Tetragonal ScRuZn5 from first principles

This crystal was built from ScRuAl5 (P4/mmm) by replacing Al by Zn.

Our DFT code relaxed the cell in r2SCAN, with our DFT code's soft PAW datasets, plane waves to 500 eV, Gaussian smearing of 0.1 eV. A copy was also relaxed with the hybrid HSE06 (our DFT code), PBEsol (our DFT code) and the machine-learned potential PET-OMat-S.

Computing times, on virtual CPUs of a shared AMD EPYC server
Method | k-points | One run
r2SCAN (our DFT code) | 9×9×6 | 41 s on 1 CPU
PBEsol (our DFT code) | 9×9×6 | 27 s on 1 CPU
LAK (VASP) | 9×9×6 | not given
rMS-RPBEl (VASP) | 9×9×6 | not given
HSE06 (our DFT code) | 7×7×5 | 35 s on 4 CPUs
PET-OMat-S | n/a | under 1 s on 1 CPU
PBEsol+DMFT (w2dynamics) | 8×8×6 | not given
One run is the wall time to compute the 7-atom cell from scratch, at fixed geometry with those k-points, plus any analysis of its bands, orbitals and charges, which differs between methods. DMFT's k-points and times are for primitive cells, which can have fewer atoms, and one run covers its bands and all the iterations of its loop.

HSE06 tends to make a metal's bands too wide and its moments too large, so a GGA is often nearer to measurement. The density of states is a broadened average over interpolated bands, and can be 20% or more from the value at the Fermi level itself.

The crystal is tetragonal (P4/mmm). Its primitive cell in extended XYZ format, in Å:
7
Lattice="4.3393 0 0 0 4.3393 0 0 0 6.1718" pbc="T T T"
Zn 2.17 2.17 0
Zn 0 2.17 1.798
Zn 0 2.17 4.374
Zn 2.17 0 1.798
Zn 2.17 0 4.374
Sc 0 0 0
Ru 0 0 3.086

Property | r2SCAN | HSE06 | PBEsol | PET-OMat-S
Formation energy (eV/atom) | −0.142 | −0.141 | −0.099 | −0.133
Volume per atom (Å³) | 16.60 | 17.11 | 16.30 | 17.25
Bulk modulus (GPa) | 94 | 86 | 96 | 79
Density of states at E_F (states/eV per atom) | 0.55 | 0.50 | 0.60 | n/a
Shear modulus (GPa) | 30 | n/a | 27 | 28
Debye temperature from elasticity (K) | 275 | n/a | 264 | 266
Highest phonon at Γ (cm⁻¹) | n/a | 260 | 272 | 247

It has no band gap in r2SCAN, and the states at the Fermi level are mainly Sc d, Zn p and Ru d. It has none in HSE06 either. Dynamical mean-field theory (PBEsol+DMFT in w2dynamics; U = 4.7 eV and J = 0.62 eV on Ru d) describes the paramagnet at 600 K. Such results depend on U and J. The paramagnet is a Fermi liquid. It has a mass enhancement of 1.1 and no large unscreened d moment.

At 0 K, PBEsol finds no imaginary vibration at the zone centre, though PET-OMat-S finds it unstable, with imaginary vibration in a supercell of 56 atoms (down to 42i cm⁻¹).